Relaxed structures: CuCr2Se4

A uniaxial stress strained CuCr2Se4 along [001]. Positive strain is tensile. The atoms and the rest of the lattice relaxed, so that the only stress is the imposed one.

CuCr2Se4 (Fd-3m), -0.8% uniaxial strain along [001], spin-polarized, relaxed in PBEsol (VASP):
{"group": "I4_1/amd", "origin": 2, "cell": {"a": 7.249, "c": 10.142}, "sites": [["Cr", "8d", 0, 0, 0.5], ["Cu", "4a", 0, 0.25, 0.875], ["Se", "16h", 0, 0.0159, 0.2559]]}

CuCr2Se4 (Fd-3m), +0.8% uniaxial strain along [001], spin-polarized, relaxed in PBEsol (VASP):
{"group": "I4_1/amd", "origin": 2, "cell": {"a": 7.209, "c": 10.305}, "sites": [["Cr", "8d", 0, 0, 0.5], ["Cu", "4a", 0, 0.25, 0.875], ["Se", "16h", 0, 0.0134, 0.2587]]}

CuCr2Se4 (Fd-3m), +1.6% uniaxial strain along [001], spin-polarized, relaxed in PBEsol (VASP):
{"group": "I4_1/amd", "origin": 2, "cell": {"a": 7.19, "c": 10.387}, "sites": [["Cr", "8c", 0, 0, 0], ["Cu", "4b", 0, 0.25, 0.375], ["Se", "16h", 0, 0.0122, 0.7599]]}

CuCr2Se4 (Fd-3m), +1.6% uniaxial strain along [001], other dimensions held, spin-polarized, relaxed in PBEsol (VASP):
{"group": "I4_1/amd", "origin": 2, "cell": {"a": 7.229, "c": 10.387}, "sites": [["Cr", "8c", 0, 0, 0], ["Cu", "4b", 0, 0.25, 0.375], ["Se", "16h", 0, 0.0132, 0.7594]]}
